Monoclinic P2Se5 from first principles

This crystal was built from As2Te5 (C2/m) by replacing Te by Se, then replacing As by P.

Method
VASP relaxed the cell in rev-vdW-DF2, with PBE PAW potentials (P, Se), a 450 eV cutoff, Gaussian smearing of 0.1 eV.

Computing times, on virtual CPUs of a shared Intel Xeon server
Method | k-points | One run
rev-vdW-DF2 (VASP) | 10×10×10 | 3.8 min on 2 CPUs
r2SCAN+D3(BJ) (VASP) | 10×10×10 | 4.1 min on 4 CPUs
RPA@r2SCAN (VASP) | n/a | 94 min on 16 CPUs
One run is the wall time to compute the 7-atom cell from scratch, at fixed geometry with those k-points, plus any analysis of its bands, orbitals and charges, which differs between methods. The RPA's time for a cell covers about twenty starts of its program, on the primitive cell and several k-meshes, which count as one run.

The formation energy's elemental references include orthorhombic P.

Structure
The crystal is monoclinic (C2/m). Its primitive cell in extended XYZ format, in Å:
7
Lattice="0 -3.5709 0 -3.2605 1.7855 -5.5027 4.5907 1.7855 -6.1012" pbc="T T T"
P 2.029 0 -8.381
P -0.699 0 -3.222
Se 0 0 0
Se 0.872 -1.785 -3.333
Se 0.458 1.785 -8.271
Se -1.305 0 -5.481
Se 2.635 0 -6.123

P has 3 Se at 2.34 to 2.38 Å.

Properties
Property | rev-vdW-DF2
Formation energy (eV/atom) | 0.007
Volume per atom (Å³) | 23.03
Bulk modulus (GPa) | 29
Shear modulus (GPa) | 21
Highest TO phonon at Γ (cm⁻¹) | 341

It has no band gap in rev-vdW-DF2.

Stability
At 0 K, rev-vdW-DF2 finds no imaginary vibration at the zone centre. The RPA's numerical error is about 5 meV per atom in a crystal with a clear gap and 15 in one without, or at times three times that, so it doesn't resolve smaller differences. In RPA@r2SCAN (VASP), at the rev-vdW-DF2 geometry and so with some strain energy, this crystal's formation energy from the elements is 0.041 eV/atom.